Trigonal ScTi2VO6 from first principles

ScTi2VO6 was built from ScTi2VO6 (R3) by rearranging the Sc and Ti atoms into a pattern of space group R3.

r2SCAN: meta-GGA DFT (VASP), gave the structure
PBEsol: plane-wave DFT (VASP), relaxed for itself

Computing times, on virtual CPUs of a shared Intel Xeon server
Method | k-points | One run
r2SCAN (VASP) | 7×7×7 | not given
r2SCAN (GPAW) | 7×7×7 | 2.5 h on 8 CPUs
PBEsol (VASP) | 7×7×7 | not given
mBEEF (VASP) | 7×7×7 | not given
HSE06 (VASP) | 4×4×4 | not given
One run is the wall time to compute the 20-atom cell from scratch, at fixed geometry with those k-points, plus any analysis of its bands, orbitals and charges, which differs between methods.

r2SCAN tends to overstate a metal's moments. r2SCAN often misses the gap of magnetic compounds like this one. Bulk ScTi2VO6 (R3 order with 88% unlike pairs) was computed with parallel spins. At its relaxed geometry under PBEsol, one antiparallel start ends within 15 meV per magnetic atom, so the true order is left open. That test may not hold for r2SCAN, which finds much larger moments. A review of the runs doubts the spin moment per atom from HSE06 (VASP), as the run may have ended in a false, metastable or unconverged electronic or spin state.

The crystal is trigonal (R3). Its primitive cell in extended XYZ format, in Å:
20
Lattice="-2.584 4.4757 0 5.168 0 0 -2.584 1.4919 -9.3268" pbc="T T T"
O -0.811 4.55 -3.815
O 1.713 3.159 -8.512
O 1.762 2.903 -3.815
O -0.704 1.413 -8.512
O -0.951 1.498 -3.815
O -1.008 4.379 -8.512
O -1.715 3.15 -1.52
O 0.754 1.654 -6.161
O 1.002 4.386 -1.52
O -1.529 2.995 -6.161
O 0.713 1.415 -1.52
O 0.774 4.302 -6.161
Sc -2.584 4.476 -0.032
Sc 2.584 1.492 -5.295
Ti 0 2.984 -4.722
Ti 0 2.984 -7.526
Ti -2.584 4.476 -2.902
Ti 0 2.984 -0.631
V 2.584 1.492 -2.453
V -2.584 4.476 -7.147

At 0 K, the machine-learned potential PET-OMat-S finds no imaginary vibration in a supercell of 80 atoms. In r2SCAN another ordering, of space group R3, lies 19 meV/atom lower.

Formation energy (eV/atom): r2SCAN gives −3.230
Spin moment per atom (μB): r2SCAN gives 0.40, PBEsol gives 0.19
Volume per atom (Å³): r2SCAN gives 10.79

It has no band gap in r2SCAN. PBEsol+DMFT in the program w2dynamics has no result, as it moved more charge than its fixed density allows.